Relaxed structures: MgV2O4

In MgV2O4, one V atom in 8 was replaced by Mn or Sn. All runs used one cell of 28 atoms, in which the atoms and the lattice relaxed.

MgV2O4 (I41/amd), spin-polarized, not the ground state, relaxed in r2SCAN+rVV10:
{"group": "I4_1/amd", "origin": 2, "cell": {"a": 5.918, "c": 8.375}, "sites": [["Mg", "4b", 0, 0.25, 0.375], ["O", "16h", 0, 0.019, 0.7596], ["V", "8c", 0, 0, 0]]}

Mn substituting for V in MgV2O4 (I41/amd), 1 in 8, spin-polarized, not the ground state, relaxed in r2SCAN:
{"group": "P2/m", "cell": {"a": 5.929, "b": 5.905, "c": 8.529, "beta": 90.48}, "sites": [["Mg", "2m", 0.2484, 0, 0.8769], ["Mg", "2n", 0.2464, 0.5, 0.6232], ["Mn", "1c", 0, 0, 0.5], ["O", "2m", 0.0329, 0, 0.244], ["O", "2m", 0.4907, 0, 0.2653], ["O", "2n", 0.0162, 0.5, 0.2344], ["O", "2n", 0.4803, 0.5, 0.2427], ["O", "4o", 0.2474, 0.2318, 0.4849], ["O", "4o", 0.2555, 0.2702, 0.0115], ["V", "1b", 0, 0.5, 0], ["V", "1e", 0.5, 0.5, 0], ["V", "1g", 0.5, 0, 0.5], ["V", "4o", 0.2531, 0.25, 0.2493]]}

Mn substituting for V in MgV2O4 (I41/amd), 1 in 8, spin-polarized, not the ground state, relaxed in PBEsol:
{"group": "P2/m", "cell": {"a": 5.946, "b": 5.866, "c": 8.365, "beta": 91.04}, "sites": [["Mg", "2m", 0.2443, 0, 0.8737], ["Mg", "2n", 0.2418, 0.5, 0.6232], ["Mn", "1c", 0, 0, 0.5], ["O", "2m", 0.0331, 0, 0.2526], ["O", "2m", 0.4883, 0, 0.2595], ["O", "2n", 0.025, 0.5, 0.2399], ["O", "2n", 0.489, 0.5, 0.2393], ["O", "4o", 0.2512, 0.2708, 0.0084], ["O", "4o", 0.2517, 0.23, 0.4859], ["V", "1b", 0, 0.5, 0], ["V", "1e", 0.5, 0.5, 0], ["V", "1g", 0.5, 0, 0.5], ["V", "4o", 0.2585, 0.2508, 0.2475]]}

Mn substituting for V in MgV2O4 (I41/amd), 1 in 8, spin-polarized, not the ground state, relaxed in r2SCAN+rVV10:
{"group": "P2/m", "cell": {"a": 5.914, "b": 5.888, "c": 8.515, "beta": 90.49}, "sites": [["Mg", "2m", 0.2487, 0, 0.8768], ["Mg", "2n", 0.2461, 0.5, 0.6233], ["Mn", "1c", 0, 0, 0.5], ["O", "2m", 0.032, 0, 0.2446], ["O", "2m", 0.4907, 0, 0.2652], ["O", "2n", 0.0162, 0.5, 0.2345], ["O", "2n", 0.4809, 0.5, 0.2426], ["O", "4o", 0.247, 0.232, 0.485], ["O", "4o", 0.2553, 0.2697, 0.0115], ["V", "1b", 0, 0.5, 0], ["V", "1e", 0.5, 0.5, 0], ["V", "1g", 0.5, 0, 0.5], ["V", "4o", 0.253, 0.2499, 0.2492]]}

Sn substituting for V in MgV2O4 (I41/amd), 1 in 8, spin-polarized, not the ground state, relaxed in r2SCAN:
{"group": "P2/m", "cell": {"a": 6.081, "b": 5.95, "c": 8.428, "beta": 91.63}, "sites": [["Mg", "2m", 0.2559, 0, 0.8759], ["Mg", "2n", 0.2457, 0.5, 0.6314], ["O", "2m", 0.0181, 0, 0.2565], ["O", "2m", 0.4793, 0, 0.2583], ["O", "2n", 0.0258, 0.5, 0.2396], ["O", "2n", 0.4844, 0.5, 0.2362], ["O", "4o", 0.2494, 0.2339, 0.4913], ["O", "4o", 0.2524, 0.272, 0.0059], ["Sn", "1c", 0, 0, 0.5], ["V", "1b", 0, 0.5, 0], ["V", "1e", 0.5, 0.5, 0], ["V", "1g", 0.5, 0, 0.5], ["V", "4o", 0.2544, 0.2519, 0.2438]]}

Sn substituting for V in MgV2O4 (I41/amd), 1 in 8, spin-polarized, not the ground state, relaxed in PBEsol:
{"group": "P2/m", "cell": {"a": 6.09, "b": 5.918, "c": 8.35, "beta": 91.39}, "sites": [["Mg", "2m", 0.2513, 0, 0.8749], ["Mg", "2n", 0.2427, 0.5, 0.6306], ["O", "2m", 0.027, 0, 0.2526], ["O", "2m", 0.483, 0, 0.2567], ["O", "2n", 0.028, 0.5, 0.2403], ["O", "2n", 0.4877, 0.5, 0.2376], ["O", "4o", 0.2517, 0.2756, 0.0028], ["O", "4o", 0.2523, 0.2337, 0.4896], ["Sn", "1c", 0, 0, 0.5], ["V", "1b", 0, 0.5, 0], ["V", "1e", 0.5, 0.5, 0], ["V", "1g", 0.5, 0, 0.5], ["V", "4o", 0.2602, 0.2538, 0.2421]]}

Sn substituting for V in MgV2O4 (I41/amd), 1 in 8, spin-polarized, not the ground state, relaxed in r2SCAN+rVV10:
{"group": "P2/m", "cell": {"a": 6.071, "b": 5.933, "c": 8.405, "beta": 91.65}, "sites": [["Mg", "2m", 0.256, 0, 0.8757], ["Mg", "2n", 0.2457, 0.5, 0.6315], ["O", "2m", 0.0181, 0, 0.256], ["O", "2m", 0.4796, 0, 0.2582], ["O", "2n", 0.0257, 0.5, 0.24], ["O", "2n", 0.4843, 0.5, 0.2366], ["O", "4o", 0.2496, 0.2341, 0.4914], ["O", "4o", 0.2525, 0.2722, 0.0053], ["Sn", "1c", 0, 0, 0.5], ["V", "1b", 0, 0.5, 0], ["V", "1e", 0.5, 0.5, 0], ["V", "1g", 0.5, 0, 0.5], ["V", "4o", 0.2544, 0.2518, 0.2437]]}
